Orthorhombic In3SbAs2 from first principles

This crystal was modelled from InSb (F-43m) by relaxing it anew from a structure of space group Cmc21, then replacing 66.7% of the Sb by As in an ordered pattern.

How was it computed?
Structure relaxed by PBEsol in the program VASP. Also run on that structure: the hybrid HSEsol (VASP) and r2SCAN (VASP). Relaxed separately: the machine-learned potential MACE-MPA-0.

Computing times, on virtual CPUs of a shared server
Method | k-points | One run
PBEsol (VASP) | 4×4×4 | 3.1 min on 2 CPUs
r2SCAN (VASP) | 4×4×4 | 8.1 min on 4 CPUs
HSEsol (VASP) | 2×2×2 | 8.2 min on 4 CPUs
MACE-MPA-0 | n/a | under 1 s on 1 CPU
One run is the wall time to compute the 12-atom cell from scratch, at fixed geometry with those k-points, plus any analysis of its bands, orbitals and charges, which differs between methods.

Where are the atoms?
The crystal is orthorhombic (Cmc21). Its primitive cell in fractional coordinates:
a, b, c = 7.228, 7.615, 7.615 Å; α, β, γ = 120.02°, 90°, 90°
In 0.4956 0.9987 0.6812
In 0.4956 0.3479 0.332
In 0.4723 0.6488 0.9821
In 0.9956 0.668 0.6521
In 0.9723 0.0179 0.3512
In 0.9956 0.3188 0.0013
As 0.8625 0.001 0.673
As 0.8625 0.3397 0.3343
As 0.3625 0.6657 0.6603
As 0.3625 0.327 0.999
Sb 0.8614 0.6633 0.9966
Sb 0.3614 0.0034 0.3367

What does the calculation predict?
Property | Method and value
Band gap (eV) | PBEsol gives 0.00, HSEsol gives 0.36, r2SCAN gives 0.15
Formation energy (eV/atom) | PBEsol gives −0.141, MACE-MPA-0 gives −0.203
Volume per atom (Å³) | PBEsol gives 30.24, MACE-MPA-0 gives 31.67
Bulk modulus (GPa) | MACE-MPA-0 gives 46

It has no band gap in PBEsol.

What is known of its stability?
At 0 K, MACE-MPA-0 finds no imaginary vibration at the zone centre. Its PBEsol energy of mixing from InSb and InAs in the P63mc structure is +7 meV/atom.